Rb2ZrClBr5 (I4mm)

The starting structure is a calculated one from the Alexandria database (agm005167760).

How was it computed?
Our DFT code relaxed the cell in HSE06, with our DFT code's soft PAW datasets, plane waves to 420 eV, Gaussian smearing of 0.02 eV, and energies, forces and stresses corrected to twice the k-points along each axis by r2SCAN's change. A copy was also relaxed with r2SCAN (our DFT code), r2SCAN+rVV10+SOC (our DFT code) and the machine-learned potential PET-MAD-S 1.6.

Computing times, on virtual CPUs of a shared AMD EPYC server
Method | k-points | One run
HSE06 (our DFT code) | 3×3×3 | 78 s on 1 CPU
r2SCAN (our DFT code) | 5×5×5 | 64 s on 1 CPU
mBEEF (VASP) | 5×5×5 | not given
r2SCAN+rVV10+SOC (our DFT code) | 5×5×5 | 65 s on 2 CPUs
B3PW91 (VASP) | 2×2×2 | not given
PET-MAD-S 1.6 | n/a | under 1 s on 1 CPU
One run is the wall time to compute the 9-atom cell from scratch, at fixed geometry with those k-points, plus any analysis of its bands, orbitals and charges, which differs between methods. Semilocal runs correct the energies, forces and stresses of HSE06 (our DFT code) and B3PW91 (VASP) for a coarse k-mesh, and a single run's time leaves them out.

The formation energy's elemental references include the Br2 molecule.

Where are the atoms?
The crystal is tetragonal (I4mm). Its primitive cell in extended XYZ format, in Å:
9
Lattice="-3.8517 3.8517 5.3702 3.8517 -3.8517 5.3702 3.8517 3.8517 -5.3702" pbc="T T T"
Cl 0 0 10.518
Br 0 0 5.442
Br -1.86 1.86 8.048
Br 1.86 1.86 8.048
Br 1.86 -1.86 8.048
Br 1.992 1.992 2.678
Rb 3.852 0 5.368
Rb 0 3.852 5.368
Zr 0 0 8.072

Zr has 5 Br at 2.63 and 1 Cl at 2.45 Å.

What does the calculation predict?
Band gap (eV): HSE06 gives 3.92, r2SCAN gives 3.09, r2SCAN+rVV10+SOC gives 2.92
Formation energy (eV/atom): HSE06 gives −1.895, r2SCAN gives −2.040, r2SCAN+rVV10+SOC gives −2.115, PET-MAD-S 1.6 gives −2.044
Volume per atom (Å³): HSE06 gives 35.41, r2SCAN gives 33.97, r2SCAN+rVV10+SOC gives 32.33, PET-MAD-S 1.6 gives 33.71
Harmonic-mean hole mass (m_e): r2SCAN+rVV10+SOC gives 1.02

In HSE06 the gap is nearly direct.

What is known of its stability?
At 0 K, HSE06 finds a vibration that is very soft or unstable.